Relaxed structures: Sr2CaWO6

In Sr2CaWO6, one O atom in 24 (site 1 of 3) was replaced by P or S. All runs used one cell of 40 atoms, in which the atoms and the lattice relaxed.

Sr2CaWO6 (P21/c), relaxed in HSE06:
{"group": "P2_1/c", "cell": {"a": 5.752, "b": 5.878, "c": 9.992, "beta": 124.98}, "sites": [["Ca", "2a", 0, 0, 0], ["O", "4e", 0.191, 0.0286, 0.2743], ["O", "4e", 0.2722, 0.6864, 0.0399], ["O", "4e", 0.3665, 0.2336, 0.0487], ["Sr", "4e", 0.2581, 0.0431, 0.7484], ["W", "2d", 0.5, 0, 0.5]]}

Sr2CaWO6 (P21/c), relaxed in r2SCAN+D3(BJ)-ATM:
{"group": "P2_1/c", "cell": {"a": 5.747, "b": 5.859, "c": 9.976, "beta": 125.02}, "sites": [["Ca", "2a", 0, 0, 0], ["O", "4e", 0.1903, 0.0267, 0.2729], ["O", "4e", 0.2713, 0.6875, 0.0401], ["O", "4e", 0.3641, 0.2318, 0.0474], ["Sr", "4e", 0.258, 0.0426, 0.7487], ["W", "2d", 0.5, 0, 0.5]]}

Sr2CaWO6 (P21/c), relaxed in PBEsol0:
{"group": "P2_1/c", "cell": {"a": 5.7, "b": 5.827, "c": 9.9, "beta": 125.0}, "sites": [["Ca", "2a", 0, 0, 0], ["O", "4e", 0.1894, 0.0288, 0.2735], ["O", "4e", 0.2717, 0.6869, 0.0404], ["O", "4e", 0.3663, 0.2327, 0.0491], ["Sr", "4e", 0.2584, 0.0439, 0.7483], ["W", "2d", 0.5, 0, 0.5]]}

S substituting for O (site 1 of 3) in Sr2CaWO6 (P21/c), 1 in 24, relaxed in r2SCAN+D3(BJ)-ATM:
40
Lattice="5.9452 -5.9826 0.0101 -5.7887 -5.8309 -0.0192 -5.8921 0.0694 -8.2035" pbc="T T T"
W -8.452 -8.906 -8.167
W -2.866 -8.813 -8.168
Ca -0.073 -5.787 -8.168
O -7.287 -3.995 -7.968
O -1.825 -7.263 -7.793
O -7.556 -7.229 -7.793
O -6.923 -9.816 -7.657
O -3.387 -3.107 -6.354
O -3.277 -9.011 -6.307
Sr -8.7 -5.604 -6.23
Sr -5.938 -2.682 -6.175
Sr -5.707 -8.425 -6.099
Sr -2.893 -5.691 -6.08
O 0.524 -6.069 -5.955
O -5.385 -5.853 -5.981
O -1.082 -4.358 -4.473
O -6.957 -4.269 -4.513
O -7.332 -6.975 -4.411
O -1.497 -7.024 -4.397
Ca -2.967 -2.906 -4.184
W 0.054 -5.93 -4.138
W -5.84 -5.781 -4.098
Ca -2.823 -8.848 -4.028
O 1.152 -7.485 -3.765
O -4.707 -7.362 -3.85
O 1.562 -4.785 -3.784
O -4.29 -4.702 -3.742
Sr -0.227 -3.193 -2.381
O -6.346 -5.612 -2.271
O -0.377 -5.751 -2.244
Sr 2.922 -6.204 -2.129
Sr -2.86 -6.01 -2.082
Sr 0.317 -9.079 -2.027
O -2.583 -2.732 -1.897
O -2.142 -8.811 -1.804
S 1.252 -1.911 -0.465
O -4.007 -4.449 -0.389
O 1.459 -7.759 -0.216
O 2.265 -4.771 -0.241
Ca 0.138 -5.839 -0.025
